Orthorhombic LuDy2Fe4Ge4 from first principles

The starting structure is that of Lu3Cu4Ge4 (Immm), with the Lu on one of its sites replaced by Dy, and Cu replaced by Fe.

Method
VASP relaxed the atoms and the lattice in PBE, with PBE PAW potentials (Fe_pv, Ge_d, Dy_3, Lu_3), a 520 eV cutoff, Gaussian smearing of 0.1 eV and 6×4×2 k-points along the computed cell's own vectors. The spins are collinear and spin–orbit coupling is left out, so no moment has an orbital part. An atom's moment is the part within a sphere round it, so the atoms' moments needn't add up to the cell's. In a test, such moments on V to Ni lay typically 0.2 to 0.4 μB from measured ordered moments. In a test, a search of spin orders like the one below ended with antiparallel spins for three in four known antiferromagnets, and with parallel ones for seven in eight ferromagnets.

Computing times, on virtual CPUs of a shared Intel Xeon server
Method | k-points | Work | Runs | Total CPU time
PBE (VASP) | 6×4×2 | 1 cell of 22 atoms, relaxed | 12 | 16 h
A total includes any relaxation, mostly from another method's geometry, and further runs for band edges, spin states, other properties or references, whose cells and meshes can differ.

The 4f electrons of Dy are frozen in the core, as in Dy³⁺, so no computed moment includes theirs. By Hund's rules the free ion has 10 μB, from spin and orbit together, and a crystal's field can lower that. The PBE formation energy is against the pure elements, each relaxed by the same method, and has no fitted corrections. In a test on known compounds, such values lay typically 0.05 eV per atom from measured enthalpies, and over 0.18 in one case of ten. It doesn't show whether the crystal is stable against other compounds.

Structure
The crystal is orthorhombic (Immm). Its 22-atom cell in JSON:
{"lattice_angstrom": [[-4.1565, 0.0, 0.0], [0.0, 6.7208, 0.0], [0.0, 0.0, -13.4331]], "species": ["Fe", "Fe", "Fe", "Fe", "Fe", "Fe", "Fe", "Fe", "Ge", "Ge", "Ge", "Ge", "Ge", "Ge", "Ge", "Ge", "Dy", "Dy", "Dy", "Dy", "Lu", "Lu"], "fractional": [[0.0, 0.1823, 0.3238], [0.0, 0.8177, 0.3238], [0.5, 0.6823, 0.1762], [0.5, 0.3177, 0.1762], [0.5, 0.6823, 0.8238], [0.5, 0.3177, 0.8238], [0.0, 0.1823, 0.6762], [0.0, 0.8177, 0.6762], [0.0, 0.5, 0.2197], [0.5, 0.0, 0.2803], [0.5, 0.1979, 0.0], [0.5, 0.8021, 0.0], [0.5, 0.0, 0.7197], [0.0, 0.5, 0.7803], [0.0, 0.6979, 0.5], [0.0, 0.3021, 0.5], [0.0, 0.0, 0.1281], [0.5, 0.5, 0.3719], [0.5, 0.5, 0.6281], [0.0, 0.0, 0.8719], [0.0, 0.5, 0.0], [0.5, 0.0, 0.5]]}

Spin moments in μB, without the 4f electrons of Dy, in the same order of atoms:
PBE: 1.99 1.99 1.99 1.99 −1.99 −1.99 −1.99 −1.99 −0.07 −0.07 0.00 0.00 0.07 0.07 0.00 0.00 −0.14 −0.14 0.14 0.14 0.00 0.00

Results
Property | Method and value
Net spin moment of the 22-atom cell, without the 4f electrons of Dy | PBE gives 0.00 μB
Formation energy | PBE gives −0.481 eV/atom
Volume | PBE gives 17.06 Å³ per atom

In PBE the state given has antiparallel spins that cancel, and no gap or one of under 0.1 eV. Its spins started with sizes of 3 μB on Fe. The cell was doubled to hold this order. The crystal was first relaxed from a start with parallel spins, and two other patterns of signs were then tried at that geometry. The lower lay 10 meV per atom of Fe below the first state, so it was relaxed in its turn and is the one given. The first had parallel spins, with a net moment of 15.19 μB for this cell. An order that wasn't tried may lie lower. The relaxation kept the symmetry of the atoms and their starting spins. Any distortions of under 0.02 Å were then averaged out.